Orthorhombic Co3Cu3Ni2 from first principles

Co3Cu3Ni2 was derived from Co3Pd3Ni2 (Pmm2; itself made from Pd by substitution) by replacing Pd by Cu.

Method
VASP relaxed the cell in PBEsol, with PBE PAW potentials (Co, Ni, Cu), a 500 eV cutoff, Gaussian smearing of 0.1 eV. That geometry also served for LAK (VASP). A copy was also relaxed with the machine-learned potential PET-OMat-S.

Computing times, on virtual CPUs of a shared Intel Xeon server
Method | k-points | One run
PBEsol (VASP) | 15×11×4 | 2.9 min on 12 CPUs
LAK (VASP) | 15×11×4 | 20 min on 8 CPUs
PET-OMat-S | n/a | under 1 s on 1 CPU
One run is the wall time to compute the 8-atom cell from scratch, at fixed geometry with those k-points, plus any analysis of its bands, orbitals and charges, which differs between methods.

The density of states is a broadened average over interpolated bands, and can be 20% or more from the value at the Fermi level itself. The spins were started parallel, and another order may lie lower.

Structure
Orthorhombic, Pmm2 (No. 25), with a = 2.461 Å, b = 3.541 Å, c = 9.844 Å
Co 1d (1/2, 1/2, 0.622), 1a (0, 0, 0.503), 1a (0, 0, 0.251)
Ni 1a (0, 0, 0.000), 1d (1/2, 1/2, 0.874)
Cu 1a (0, 0, 0.752), 1d (1/2, 1/2, 0.375), 1d (1/2, 1/2, 0.124)

Properties
Property | Method and value
Formation energy (eV/atom) | PBEsol gives 0.107, PET-OMat-S gives 0.100
Spin moment per atom (μB) | PBEsol gives 0.71, LAK gives 0.88
Volume per atom (Å³) | PBEsol gives 10.72, PET-OMat-S gives 11.16
Bulk modulus (GPa) | PET-OMat-S gives 179
Density of states at E_F (states/eV per atom) | PBEsol gives 1.18, LAK gives 0.60

It has no band gap in PBEsol, and the states at the Fermi level are mainly Co d and Ni d.

Stability
At 0 K, PET-OMat-S finds no imaginary vibration in a supercell of 64 atoms. In PBEsol it is unstable against its elements.